Relaxed structures: PdCu3

In PdCu3, one Pd atom in 8 was replaced by Mg or Ge. All runs used one cell of 32 atoms, in which the atoms and the lattice relaxed.

PdCu3 (Pm-3m), relaxed in BEEF-vdW (VASP):
{"group": "Pm-3m", "cell": {"a": 3.756}, "sites": [["Cu", "3c", 0, 0.5, 0.5], ["Pd", "1a", 0, 0, 0]]}

Mg substituting for Pd in PdCu3 (Pm-3m), 1 in 8, relaxed in r2SCAN (our DFT code):
{"group": "Pm-3m", "cell": {"a": 7.354}, "sites": [["Cu", "12i", 0, 0.2514, 0.2514], ["Cu", "12j", 0.2505, 0.2505, 0.5], ["Mg", "1a", 0, 0, 0], ["Pd", "1b", 0.5, 0.5, 0.5], ["Pd", "3c", 0, 0.5, 0.5], ["Pd", "3d", 0, 0, 0.5]]}

Mg substituting for Pd in PdCu3 (Pm-3m), 1 in 8, relaxed in PBEsol (our DFT code):
{"group": "Pm-3m", "cell": {"a": 7.32}, "sites": [["Cu", "12i", 0, 0.2515, 0.2515], ["Cu", "12j", 0.2505, 0.2505, 0.5], ["Mg", "1a", 0, 0, 0], ["Pd", "1b", 0.5, 0.5, 0.5], ["Pd", "3c", 0, 0.5, 0.5], ["Pd", "3d", 0, 0, 0.5]]}

Mg substituting for Pd in PdCu3 (Pm-3m), 1 in 8, relaxed in BEEF-vdW (VASP):
{"group": "Pm-3m", "cell": {"a": 7.521}, "sites": [["Cu", "12i", 0, 0.2513, 0.2513], ["Cu", "12j", 0.2505, 0.2505, 0.5], ["Mg", "1a", 0, 0, 0], ["Pd", "1b", 0.5, 0.5, 0.5], ["Pd", "3c", 0, 0.5, 0.5], ["Pd", "3d", 0, 0, 0.5]]}

Mg substituting for Pd in PdCu3 (Pm-3m), 1 in 8, relaxed in HSE06 (our DFT code):
{"group": "Pm-3m", "cell": {"a": 7.437}, "sites": [["Cu", "12i", 0, 0.252, 0.252], ["Cu", "12j", 0.2506, 0.2506, 0.5], ["Mg", "1a", 0, 0, 0], ["Pd", "1b", 0.5, 0.5, 0.5], ["Pd", "3c", 0, 0.5, 0.5], ["Pd", "3d", 0, 0, 0.5]]}

Ge substituting for Pd in PdCu3 (Pm-3m), 1 in 8, relaxed in r2SCAN (our DFT code):
{"group": "Pm-3m", "cell": {"a": 7.339}, "sites": [["Cu", "12i", 0, 0.2493, 0.2493], ["Cu", "12j", 0.2504, 0.2504, 0.5], ["Ge", "1a", 0, 0, 0], ["Pd", "1b", 0.5, 0.5, 0.5], ["Pd", "3c", 0, 0.5, 0.5], ["Pd", "3d", 0, 0, 0.5]]}

Ge substituting for Pd in PdCu3 (Pm-3m), 1 in 8, relaxed in PBEsol (our DFT code):
{"group": "Pm-3m", "cell": {"a": 7.305}, "sites": [["Cu", "12i", 0, 0.2494, 0.2494], ["Cu", "12j", 0.2504, 0.2504, 0.5], ["Ge", "1a", 0, 0, 0], ["Pd", "1b", 0.5, 0.5, 0.5], ["Pd", "3c", 0, 0.5, 0.5], ["Pd", "3d", 0, 0, 0.5]]}

Ge substituting for Pd in PdCu3 (Pm-3m), 1 in 8, relaxed in BEEF-vdW (VASP):
{"group": "Pm-3m", "cell": {"a": 7.502}, "sites": [["Cu", "12i", 0, 0.2496, 0.2496], ["Cu", "12j", 0.2504, 0.2504, 0.5], ["Ge", "1a", 0, 0, 0], ["Pd", "1b", 0.5, 0.5, 0.5], ["Pd", "3c", 0, 0.5, 0.5], ["Pd", "3d", 0, 0, 0.5]]}

Ge substituting for Pd in PdCu3 (Pm-3m), 1 in 8, relaxed in HSE06 (our DFT code):
{"group": "Pm-3m", "cell": {"a": 7.413}, "sites": [["Cu", "12i", 0, 0.2496, 0.2496], ["Cu", "12j", 0.2505, 0.2505, 0.5], ["Ge", "1a", 0, 0, 0], ["Pd", "1b", 0.5, 0.5, 0.5], ["Pd", "3c", 0, 0.5, 0.5], ["Pd", "3d", 0, 0, 0.5]]}
